Crystal record: La3Pt2NiSn3 (P-62m)

The starting structure is a calculated one from the Open Quantum Materials Database.

Method
Our DFT code relaxed the cell in r2SCAN, with our DFT code's soft PAW datasets, plane waves to 500 eV, Gaussian smearing of 0.1 eV. That geometry also served for the hybrid HSE06 (our DFT code). A copy was also relaxed with PBEsol (our DFT code) and the machine-learned potential PET-OMat-S.

Computing times, on virtual CPUs of a shared AMD EPYC server
Method | k-points | One run
r2SCAN (our DFT code) | 5×5×8 | 85 s on 1 CPU
r2SCAN (VASP) | 5×5×8 | not given
PBEsol (our DFT code) | 5×5×8 | 51 s on 1 CPU
r2SCAN+rVV10 (our DFT code) | 5×5×8 | 53 s on 1 CPU
HSE06 (our DFT code) | 5×5×8 | 89 s on 8 CPUs
HSEsol (our DFT code) | 5×5×8 | 82 s on 8 CPUs
PET-OMat-S | n/a | under 1 s on 1 CPU
PBEsol+DMFT (w2dynamics) | 8×6×6 | not given
One run is the wall time to compute the 9-atom cell from scratch, at fixed geometry with those k-points, plus any analysis of its bands, orbitals and charges, which differs between methods. DMFT's k-points and times are for primitive cells, which can have fewer atoms, and one run covers its bands and all the iterations of its loop.

The properties listed below are for a state with no moment on Ni. HSE06 tends to make a metal's bands too wide and its moments too large, so a GGA is often nearer to measurement. The density of states is a broadened average over interpolated bands, and can be 20% or more from the value at the Fermi level itself.

Structure
{"space_group": "P-62m (No. 189)", "abc_angstrom": [7.69, 7.69, 4.11], "angles": [90, 90, 120], "sites": [["Ni", "1a", 0, 0, 0], ["Sn", "3g", 0, 0.2375, 0.5], ["La", "3f", 0, 0.5867, 0], ["Pt", "2d", 0.3333, 0.6667, 0.5]]}

Stability
At 0 K, PBEsol finds no imaginary vibration at the zone centre.

Properties
Property | r2SCAN | HSE06 | PBEsol | PET-OMat-S
Formation energy (eV/atom) | −1.020 | n/a | −0.977 | −0.963
Volume per atom (Å³) | 23.39 | n/a | 22.59 | 23.59
Bulk modulus (GPa) | n/a | n/a | 100 | 87
Density of states at E_F (states/eV per atom) | 0.35 | 0.28 | 0.37 | n/a
Shear modulus (GPa) | n/a | n/a | 48 | 38
Debye temperature from elasticity (K) | n/a | n/a | 257 | 231
Highest phonon at Γ (cm⁻¹) | n/a | n/a | 187 | 179

It has no band gap in r2SCAN. It has none in HSE06 or HSEsol either. Dynamical mean-field theory (PBEsol+DMFT in w2dynamics; U = 8.5 eV and J = 0.93 eV on Ni d; no 4f states) describes the paramagnet at 600 K. Such results depend on U and J. The paramagnet is a Fermi liquid. It has a mass enhancement of 1.1 and no large unscreened d moment.